Relaxed structures: PtSi

In PtSi, every Pt atom was replaced by Co, Ni or Ru. Each began in the structure of PtSi, and the atoms and the lattice relaxed within its symmetry.

PtSi (C2/m), relaxed in PBEsol (our DFT code):
{"group": "C2/m", "cell": {"a": 6.647, "b": 3.934, "c": 5.338, "beta": 113.82}, "sites": [["Pt", "4i", 0.2255, 0, 0.1729], ["Si", "4i", 0.1151, 0.5, 0.3331]]}

PtSi (C2/m), relaxed in LDA (VASP):
{"group": "C2/m", "cell": {"a": 6.635, "b": 3.916, "c": 5.324, "beta": 113.94}, "sites": [["Pt", "4i", 0.2251, 0, 0.1723], ["Si", "4i", 0.1146, 0.5, 0.3329]]}

PtSi (C2/m), relaxed in GAM (VASP):
{"group": "C2/m", "cell": {"a": 6.551, "b": 3.902, "c": 5.507, "beta": 112.36}, "sites": [["Pt", "4i", 0.2267, 0, 0.1761], ["Si", "4i", 0.1223, 0.5, 0.3536]]}

PtSi (C2/m), relaxed in HSE12s (our DFT code):
{"group": "C2/m", "cell": {"a": 6.638, "b": 3.903, "c": 5.374, "beta": 114.1}, "sites": [["Pt", "4i", 0.2268, 0, 0.1745], ["Si", "4i", 0.1163, 0.5, 0.3354]]}

PtSi (C2/m), relaxed in HSE06 (our DFT code):
{"group": "C2/m", "cell": {"a": 6.65, "b": 3.914, "c": 5.38, "beta": 114.09}, "sites": [["Pt", "4i", 0.2269, 0, 0.1745], ["Si", "4i", 0.1163, 0.5, 0.3349]]}

PtSi (C2/m), relaxed in vdW-DF-cx (SIESTA):
{"group": "C2/m", "cell": {"a": 6.691, "b": 3.999, "c": 5.331, "beta": 113.72}, "sites": [["Pt", "4i", 0.2248, 0, 0.1701], ["Si", "4i", 0.1153, 0.5, 0.3292]]}

CoSi (R-3m), relaxed in PBEsol (our DFT code):
{"group": "R-3m", "cell": {"a": 3.727, "c": 11.878}, "sites": [["Co", "6c", 0, 0, 0.2973], ["Si", "6c", 0, 0, 0.1071]]}

CoSi (started in R-3m), relaxed in GAM (VASP):
{"group": "C2/m", "cell": {"a": 6.52, "b": 3.758, "c": 4.399, "beta": 119.66}, "sites": [["Co", "4i", 0.197, 0, 0.0911], ["Si", "4i", 0.1063, 0.5, 0.3194]]}

CoSi (started in R-3m), relaxed in vdW-DF-cx (SIESTA):
{"group": "C2/m", "cell": {"a": 6.498, "b": 3.753, "c": 4.526, "beta": 118.58}, "sites": [["Co", "4i", 0.2022, 0, 0.106], ["Si", "4i", 0.1071, 0.5, 0.3207]]}

NiSi (C2/m), unstable to distortion according to a learned potential, relaxed in PBEsol (our DFT code):
{"group": "C2/m", "cell": {"a": 6.17, "b": 3.941, "c": 4.456, "beta": 113.96}, "sites": [["Ni", "4i", 0.2177, 0, 0.1299], ["Si", "4i", 0.1238, 0.5, 0.3122]]}

NiSi (C2/m), unstable to distortion according to a learned potential, relaxed in HSE12s (our DFT code):
{"group": "C2/m", "cell": {"a": 6.048, "b": 3.946, "c": 4.461, "beta": 112.69}, "sites": [["Ni", "4i", 0.2211, 0, 0.1361], ["Si", "4i", 0.1279, 0.5, 0.3138]]}

NiSi (C2/m), unstable to distortion according to a learned potential, relaxed in HSE06 (our DFT code):
{"group": "C2/m", "cell": {"a": 6.139, "b": 3.94, "c": 4.472, "beta": 113.64}, "sites": [["Ni", "4i", 0.2201, 0, 0.1344], ["Si", "4i", 0.1251, 0.5, 0.3124]]}

NiSi (C2/m), unstable to distortion according to a learned potential, relaxed in vdW-DF-cx (SIESTA):
{"group": "C2/m", "cell": {"a": 6.21, "b": 3.958, "c": 4.478, "beta": 114.24}, "sites": [["Ni", "4i", 0.216, 0, 0.1268], ["Si", "4i", 0.123, 0.5, 0.312]]}

RuSi (C2/m), relaxed in PBEsol (our DFT code):
{"group": "C2/m", "cell": {"a": 7.028, "b": 4.08, "c": 4.68, "beta": 119.88}, "sites": [["Ru", "4i", 0.1968, 0, 0.0897], ["Si", "4i", 0.1104, 0.5, 0.3293]]}

RuSi (C2/m), relaxed in LDA (VASP):
{"group": "C2/m", "cell": {"a": 6.98, "b": 4.053, "c": 4.684, "beta": 119.62}, "sites": [["Ru", "4i", 0.1979, 0, 0.0929], ["Si", "4i", 0.1105, 0.5, 0.3296]]}

RuSi (C2/m), relaxed in GAM (VASP):
{"group": "C2/m", "cell": {"a": 7.13, "b": 4.119, "c": 4.552, "beta": 121.43}, "sites": [["Ru", "4i", 0.1913, 0, 0.0741], ["Si", "4i", 0.1068, 0.5, 0.3205]]}

RuSi (C2/m), relaxed in r2SCAN (our DFT code):
{"group": "C2/m", "cell": {"a": 7.071, "b": 4.094, "c": 4.678, "beta": 120.2}, "sites": [["Ru", "4i", 0.1965, 0, 0.0893], ["Si", "4i", 0.1099, 0.5, 0.3287]]}

RuSi (C2/m), relaxed in HSE12s (our DFT code):
{"group": "C2/m", "cell": {"a": 7.034, "b": 4.083, "c": 4.61, "beta": 120.51}, "sites": [["Ru", "4i", 0.195, 0, 0.0833], ["Si", "4i", 0.1112, 0.5, 0.3317]]}

RuSi (C2/m), relaxed in HSE06 (our DFT code):
{"group": "C2/m", "cell": {"a": 7.043, "b": 4.1, "c": 4.621, "beta": 120.38}, "sites": [["Ru", "4i", 0.195, 0, 0.083], ["Si", "4i", 0.1114, 0.5, 0.3314]]}

RuSi (C2/m), relaxed in vdW-DF-cx (SIESTA):
{"group": "C2/m", "cell": {"a": 7.093, "b": 4.1, "c": 4.734, "beta": 119.92}, "sites": [["Ru", "4i", 0.1962, 0, 0.0887], ["Si", "4i", 0.1102, 0.5, 0.3302]]}

NiSi (C2/m), held on the lattice of PtSi, relaxed in PBEsol (our DFT code):
{"group": "C2/m", "cell": {"a": 6.648, "b": 3.934, "c": 5.338, "beta": 113.83}, "sites": [["Ni", "4i", 0.2281, 0, 0.175], ["Si", "4i", 0.1166, 0.5, 0.335]]}

NiSi (C2/m), held on the lattice of PtSi, relaxed in GAM (VASP):
{"group": "C2/m", "cell": {"a": 6.553, "b": 3.902, "c": 5.507, "beta": 112.38}, "sites": [["Ni", "4i", 0.2303, 0, 0.1843], ["Si", "4i", 0.1257, 0.5, 0.365]]}

NiSi (C2/m), held on the lattice of PtSi, relaxed in HSE06 (our DFT code):
{"group": "C2/m", "cell": {"a": 6.646, "b": 3.917, "c": 5.378, "beta": 114.04}, "sites": [["Ni", "4i", 0.2283, 0, 0.1779], ["Si", "4i", 0.1178, 0.5, 0.3417]]}

NiSi (C2/m), held on the lattice of PtSi, relaxed in vdW-DF-cx (SIESTA):
{"group": "C2/m", "cell": {"a": 6.691, "b": 3.999, "c": 5.331, "beta": 113.72}, "sites": [["Ni", "4i", 0.2297, 0, 0.1726], ["Si", "4i", 0.1177, 0.5, 0.3283]]}
